Orthorhombic Mo2S3Te from first principles

The starting structure is that of MoS2 (P6_3/mmc), with 1/4 of the S replaced by Te in one ordered arrangement.

Method
PBE+D3(BJ): plane-wave DFT (VASP), gave the structure
SevenNet-0+D3(BJ): machine-learned potential, relaxed for itself

Computing times, on virtual CPUs of a shared server
Method | k-points | One run
PBE+D3(BJ) (VASP) | 8×8×8 | 3.1 min on 6 CPUs
r2SCAN+rVV10 (VASP) | 8×8×8 | 3.9 min on 16 CPUs
SevenNet-0+D3(BJ) | n/a | under 1 s on 1 CPU
One run is the wall time to compute the 12-atom cell from scratch, at fixed geometry with those k-points, plus any analysis of its bands, orbitals and charges, which differs between methods.

Spin-orbit coupling is left out of the properties listed below, though the crystal holds Te. The formation energy's elemental references include the S8 molecule. In PBE+D3(BJ), the conduction edge lies off the points of symmetry and was only roughly located, which at times puts the electron mass 10% or more off. In PBE+D3(BJ), the valence edge lies off the points of symmetry and was only roughly located, which at times puts the hole mass 10% or more off.

Properties
Property | PBE+D3(BJ) | SevenNet-0+D3(BJ)
Band gap (eV) | 0.31 | n/a
Formation energy (eV/atom) | −0.798 | −0.842
Volume per atom (Å³) | 19.16 | 19.46
Bulk modulus (GPa) | n/a | 59
Harmonic-mean electron mass (m_e) | 0.637 | n/a
Harmonic-mean hole mass (m_e) | 2.62 | n/a

In PBE+D3(BJ) the gap is indirect; the valence edge is mainly Mo d and Te p; the conduction edge is mainly Mo d.

Stability
At 0 K, SevenNet-0+D3(BJ) finds no imaginary vibration in a supercell of 24 atoms.

Structure
data_Mo2S3Te
_symmetry_space_group_name_H-M 'Imm2'
_symmetry_Int_Tables_number 44
_cell_length_a 3.229
_cell_length_b 25.652
_cell_length_c 5.553
_cell_angle_alpha 90
_cell_angle_beta 90
_cell_angle_gamma 90
loop_
_atom_site_label
_atom_site_fract_x
_atom_site_fract_y
_atom_site_fract_z
S1 0 0.3087 0.6672
S2 0 0.0604 0.3304
S3 0 0.44 0.3327
Mo1 0.5 0 0.1659
Mo2 0 0.2496 0.3351
Mo3 0 0 0.6647
Te1 0 0.1735 0.6693